Relaxed structures: Ni2SbPS6

One point defect at a time was put into Ni2SbPS6: Ni vacancy; Sb-on-Ni antisite. The perfect cell has 30 atoms. Its lattice was held, and the atoms relaxed.

A neutral Ni vacancy in Ni2SbPS6 (P31m), 30-atom cell, spin-polarized, relaxed in rev-vdW-DF2 (VASP):
{"group": "R3", "cell": {"a": 10.279, "c": 18.681}, "sites": [["Ni", "3a", 0, 0, 0.3251], ["Ni", "3a", 0, 0, 0.6567], ["Ni", "9b", 0.0004, 0.3358, 0.9914], ["P", "9b", 0.002, 0.6623, 0.6279], ["S", "9b", 0.0946, 0.5506, 0.578], ["S", "9b", 0.1058, 0.5512, 0.9215], ["S", "9b", 0.108, 0.8837, 0.5867], ["S", "9b", 0.1853, 0.4746, 0.7323], ["S", "9b", 0.1902, 0.0538, 0.7326], ["S", "9b", 0.1904, 0.4754, 0.066], ["Sb", "9b", 0.0198, 0.6797, 0.7726]]}

A neutral Sb-on-Ni antisite in Ni2SbPS6 (P31m), 30-atom cell, spin-polarized, relaxed in rev-vdW-DF2 (VASP):
{"group": "R3", "cell": {"a": 10.279, "c": 18.681}, "sites": [["Ni", "3a", 0, 0, 0.3198], ["Ni", "3a", 0, 0, 0.656], ["Ni", "9b", 0.0138, 0.3395, 0.3254], ["P", "9b", 0.0044, 0.6682, 0.9592], ["S", "9b", 0.0816, 0.5429, 0.5729], ["S", "9b", 0.1024, 0.5489, 0.9169], ["S", "9b", 0.1073, 0.5566, 0.2526], ["S", "9b", 0.1631, 0.4454, 0.7455], ["S", "9b", 0.181, 0.0327, 0.3966], ["S", "9b", 0.1869, 0.0645, 0.7357], ["Sb", "3a", 0, 0, 0.996], ["Sb", "9b", 0.0132, 0.6759, 0.1045]]}
